Relaxed structures: SrPdZnSn2

Films of SrPdZnSn2 with (100) faces were cut to different thicknesses. Each has the bulk's composition, and bare surfaces. Indices refer to the conventional cell of the ordered crystal (P4/nmm). The in-plane lattice was held at the bulk's, and all atoms relaxed.

SrPdZnSn2 (P4/nmm), relaxed in PBEsol:
{"group": "P4/nmm", "origin": 2, "cell": {"a": 4.528, "c": 11.267}, "sites": [["Pd", "2c", 0.25, 0.25, 0.3716], ["Sn", "2b", 0.25, 0.75, 0.5], ["Sn", "2c", 0.25, 0.25, 0.1386], ["Sr", "2c", 0.25, 0.25, 0.7514], ["Zn", "2a", 0.25, 0.75, 0]]}

SrPdZnSn2 (P4/nmm), relaxed in r2SCAN+D3(BJ):
{"group": "P4/nmm", "origin": 2, "cell": {"a": 4.525, "c": 11.334}, "sites": [["Pd", "2c", 0.25, 0.25, 0.371], ["Sn", "2b", 0.25, 0.75, 0.5], ["Sn", "2c", 0.25, 0.25, 0.1382], ["Sr", "2c", 0.25, 0.25, 0.7515], ["Zn", "2a", 0.25, 0.75, 0]]}

The (100) surface of SrPdZnSn2 (P4/nmm), 4.5 Å film, relaxed in r2SCAN:
10
Lattice="4.5628 0 0 0 11.3659 0 0 0 15.2641" pbc="T T F"
Sn 0 5.704 6.333
Sn 2.281 9.71 6.301
Pd 2.281 7.07 6.623
Sr 2.281 3.057 6.672
Zn 0 11.23 6.939
Zn 2.281 0.136 8.325
Pd 0 4.296 8.641
Sr 0 8.309 8.592
Sn 2.281 5.662 8.931
Sn 0 1.656 8.963

The (100) surface of SrPdZnSn2 (P4/nmm), 4.5 Å film, relaxed in PBEsol:
10
Lattice="4.5281 0 0 0 11.2669 0 0 0 15.2641" pbc="T T F"
Sn 0 5.664 6.324
Sn 2.264 9.624 6.288
Pd 2.264 7.01 6.637
Sr 2.264 3.029 6.705
Zn 0 11.137 6.937
Zn 2.264 0.13 8.328
Pd 0 4.257 8.627
Sr 0 8.238 8.559
Sn 2.264 5.603 8.94
Sn 0 1.643 8.976

The (100) surface of SrPdZnSn2 (P4/nmm), 4.5 Å film, relaxed in r2SCAN+D3(BJ):
10
Lattice="4.5244 0 0 0 11.335 0 0 0 15.2641" pbc="T T F"
Sn 0 5.676 6.341
Sn 2.262 9.701 6.277
Pd 2.262 7.066 6.609
Sr 2.262 3.029 6.676
Zn 0 11.216 6.933
Zn 2.262 0.119 8.332
Sr 0 8.306 8.589
Pd 0 4.269 8.655
Sn 2.262 5.659 8.923
Sn 0 1.634 8.987

The (100) surface of SrPdZnSn2 (P4/nmm), 6.8 Å film, relaxed in r2SCAN:
15
Lattice="4.5628 0 0 0 11.3659 0 0 0 17.5281" pbc="T T F"
Sn 2.281 9.873 6.32
Sn 0 5.786 6.466
Sr 2.281 2.857 6.648
Zn 0 11.225 6.575
Pd 2.281 7.203 6.66
Sn 0 1.528 8.764
Pd 0 4.185 8.764
Sn 2.281 5.596 8.764
Sr 0 8.549 8.764
Zn 2.281 11.259 8.764
Sr 2.281 2.857 10.88
Pd 2.281 7.203 10.868
Zn 0 11.225 10.953
Sn 0 5.786 11.062
Sn 2.281 9.873 11.208

The (100) surface of SrPdZnSn2 (P4/nmm), 6.8 Å film, relaxed in PBEsol:
15
Lattice="4.5281 0 0 0 11.2669 0 0 0 17.5281" pbc="T T F"
Sn 2.264 9.779 6.317
Sn 0 5.73 6.478
Zn 0 11.171 6.548
Sr 2.264 2.82 6.676
Pd 2.264 7.144 6.67
Sn 0 1.493 8.764
Pd 0 4.135 8.764
Sn 2.264 5.546 8.764
Sr 0 8.482 8.764
Zn 2.264 11.142 8.764
Sr 2.264 2.82 10.852
Pd 2.264 7.144 10.858
Sn 0 5.73 11.05
Zn 0 11.171 10.98
Sn 2.264 9.779 11.211

The (100) surface of SrPdZnSn2 (P4/nmm), 6.8 Å film, relaxed in r2SCAN+D3(BJ):
15
Lattice="4.5244 0 0 0 11.335 0 0 0 17.5281" pbc="T T F"
Sn 2.262 9.851 6.303
Sn 0 5.756 6.469
Sr 2.262 2.835 6.636
Zn 0 11.226 6.573
Pd 2.262 7.192 6.663
Sn 0 1.514 8.764
Pd 0 4.159 8.764
Sn 2.262 5.584 8.764
Sr 0 8.529 8.764
Zn 2.262 11.209 8.764
Sr 2.262 2.835 10.892
Pd 2.262 7.192 10.865
Zn 0 11.226 10.955
Sn 0 5.756 11.059
Sn 2.262 9.851 11.225

The (100) surface of SrPdZnSn2 (P4/nmm), 9.1 Å film, relaxed in r2SCAN:
20
Lattice="4.5628 0 0 0 11.3659 0 0 0 19.7922" pbc="T T F"
Sn 0 5.763 6.285
Sn 2.281 9.879 6.333
Pd 2.281 7.189 6.48
Sr 2.281 2.969 6.647
Zn 0 11.25 6.708
Pd 0 4.317 8.692
Sn 2.281 5.771 8.702
Sr 0 8.49 8.709
Zn 2.281 11.31 8.723
Sn 0 1.641 8.774
Sn 2.281 9.725 11.019
Zn 0 0.056 11.07
Sr 2.281 2.876 11.083
Sn 0 5.595 11.09
Pd 2.281 7.049 11.1
Zn 2.281 0.116 13.084
Sr 0 8.397 13.145
Pd 0 4.177 13.312
Sn 0 1.487 13.46
Sn 2.281 5.603 13.507

The (100) surface of SrPdZnSn2 (P4/nmm), 9.1 Å film, relaxed in PBEsol:
20
Lattice="4.5281 0 0 0 11.2669 0 0 0 19.7922" pbc="T T F"
Sn 0 5.704 6.304
Sn 2.264 9.764 6.328
Pd 2.264 7.113 6.5
Sr 2.264 2.93 6.705
Zn 0 11.152 6.755
Pd 0 4.268 8.692
Sn 2.264 5.716 8.724
Sr 0 8.408 8.709
Zn 2.264 11.214 8.696
Sn 0 1.623 8.82
Sn 2.264 9.644 10.973
Zn 0 0.053 11.096
Sr 2.264 2.859 11.083
Sn 0 5.551 11.068
Pd 2.264 6.999 11.101
Zn 2.264 0.115 13.038
Sr 0 8.337 13.087
Pd 0 4.154 13.292
Sn 0 1.502 13.464
Sn 2.264 5.563 13.488

The (100) surface of SrPdZnSn2 (P4/nmm), 9.1 Å film, relaxed in r2SCAN+D3(BJ):
20
Lattice="4.5244 0 0 0 11.335 0 0 0 19.7922" pbc="T T F"
Sn 0 5.729 6.29
Sn 2.262 9.86 6.33
Pd 2.262 7.177 6.487
Sr 2.262 2.943 6.648
Zn 0 11.233 6.728
Pd 0 4.294 8.704
Sn 2.262 5.754 8.704
Sr 0 8.466 8.707
Zn 2.262 11.278 8.722
Sn 0 1.635 8.793
Sn 2.262 9.7 10.999
Zn 0 0.057 11.07
Sr 2.262 2.869 11.086
Sn 0 5.581 11.088
Pd 2.262 7.041 11.088
Zn 2.262 0.102 13.064
Sr 0 8.392 13.144
Pd 0 4.158 13.306
Sn 0 1.475 13.463
Sn 2.262 5.606 13.502
